Relaxed structures: Si3Ge2C3

Biaxial strain was applied to Si3Ge2C3 in the (001) plane. Positive strain is tensile. The atoms and the rest of the lattice relaxed, so that the only stress is the imposed one.

Si3Ge2C3 (Cmm2), -1.5% biaxial strain in the (001) plane, relaxed in PBE (VASP):
{"group": "Cmm2", "cell": {"a": 6.593, "b": 6.701, "c": 4.819}, "sites": [["C", "2a", 0, 0, 0.5198], ["C", "4c", 0.25, 0.25, 0.9854], ["Ge", "4d", 0.2331, 0, 0.23], ["Si", "2b", 0, 0.5, 0.5117], ["Si", "4e", 0, 0.2289, 0.7689]]}

Si3Ge2C3 (Cmm2), -0.75% biaxial strain in the (001) plane, relaxed in PBE (VASP):
{"group": "Cmm2", "cell": {"a": 6.643, "b": 6.752, "c": 4.794}, "sites": [["C", "2b", 0, 0.5, 0.4803], ["C", "4c", 0.25, 0.25, 0.0148], ["Ge", "4d", 0.2332, 0.5, 0.7698], ["Si", "2a", 0, 0, 0.488], ["Si", "4e", 0, 0.271, 0.2312]]}

Si3Ge2C3 (Cmm2), +0.75% biaxial strain in the (001) plane, relaxed in PBE (VASP):
{"group": "Cmm2", "cell": {"a": 6.743, "b": 6.854, "c": 4.742}, "sites": [["C", "2b", 0, 0.5, 0.4802], ["C", "4c", 0.25, 0.25, 0.0154], ["Ge", "4d", 0.2332, 0.5, 0.7692], ["Si", "2a", 0, 0, 0.4877], ["Si", "4e", 0, 0.2707, 0.2314]]}

Si3Ge2C3 (Cmm2), +1.5% biaxial strain in the (001) plane, relaxed in PBE (VASP):
{"group": "Cmm2", "cell": {"a": 6.793, "b": 6.905, "c": 4.716}, "sites": [["C", "2a", 0, 0, 0.5198], ["C", "4c", 0.25, 0.25, 0.9843], ["Ge", "4d", 0.2333, 0, 0.231], ["Si", "2b", 0, 0.5, 0.5125], ["Si", "4e", 0, 0.2294, 0.7685]]}

Si3Ge2C3 (Cmm2), +1.5% biaxial strain in the (001) plane, other dimensions held, relaxed in PBE (VASP):
{"group": "Cmm2", "cell": {"a": 6.793, "b": 6.905, "c": 4.768}, "sites": [["C", "2a", 0, 0, 0.5201], ["C", "4c", 0.25, 0.25, 0.9845], ["Ge", "4d", 0.2335, 0, 0.231], ["Si", "2b", 0, 0.5, 0.5122], ["Si", "4e", 0, 0.2295, 0.7683]]}
